Crystal record: In2BP2Sb (P3m1)

This crystal was modelled from In2GaP2Sb (P3m1; itself made from InP by substitution) by replacing Ga by B.

Method
Structure relaxed by PBEsol in our DFT code. Relaxed separately: the hybrid HSE06 (our DFT code) and the machine-learned potential PET-OMat-S.

Computing times, on virtual CPUs of a shared AMD EPYC server
Method | k-points | One run
PBEsol (our DFT code) | 10×10×4 | 35 s on 1 CPU
r2SCAN (our DFT code) | 10×10×4 | 33 s on 1 CPU
MS-B86bl (VASP) | 10×10×4 | not given
HSE06 (our DFT code) | 8×8×3 | 94 s on 2 CPUs
PET-OMat-S | n/a | under 1 s on 1 CPU
One run is the wall time to compute the 6-atom cell from scratch, at fixed geometry with those k-points, plus any analysis of its bands, orbitals and charges, which differs between methods.

A machine-learned potential finds that this structure, once disturbed, distorts and gains at least 223 meV per atom. PBEsol: This metal's shear constants change too much with the k-mesh or smearing to give. The formation energy's elemental references include orthorhombic P. HSE06 tends to make a metal's bands too wide and its moments too large, so a GGA is often nearer to measurement. The density of states is a broadened average over interpolated bands, and can be 20% or more from the value at the Fermi level itself.

Structure
data_In2BP2Sb
_symmetry_space_group_name_H-M 'P3m1'
_symmetry_Int_Tables_number 156
_cell_length_a 3.951
_cell_length_b 3.951
_cell_length_c 10.249
_cell_angle_alpha 90
_cell_angle_beta 90
_cell_angle_gamma 120
loop_
_atom_site_label
_atom_site_fract_x
_atom_site_fract_y
_atom_site_fract_z
P1 0.6667 0.3333 0.4101
P2 0.3333 0.6667 0.0639
B1 0 0 0.0167
In1 0.6667 0.3333 0.6525
In2 0.3333 0.6667 0.3111
Sb1 0 0 0.7958

Properties
Formation energy (eV/atom): PBEsol gives 0.350, HSE06 gives 0.306, PET-OMat-S gives 0.333
Volume per atom (Å³): PBEsol gives 23.10, HSE06 gives 23.57, PET-OMat-S gives 23.43
Density of states at E_F (states/eV per atom): PBEsol gives 0.23, HSE06 gives 0.13
Highest phonon at Γ (cm⁻¹): PBEsol gives 515, HSE06 gives 575, PET-OMat-S gives 503

It has no band gap in PBEsol. It has none in HSE06 either. With 13×13×5 k-points in place of 10×10×4, PBEsol gives a density of states at E_F of 0.27 states/eV per atom.

Stability
At 0 K, PBEsol finds it unstable against strain. In PBEsol it is unstable against its elements.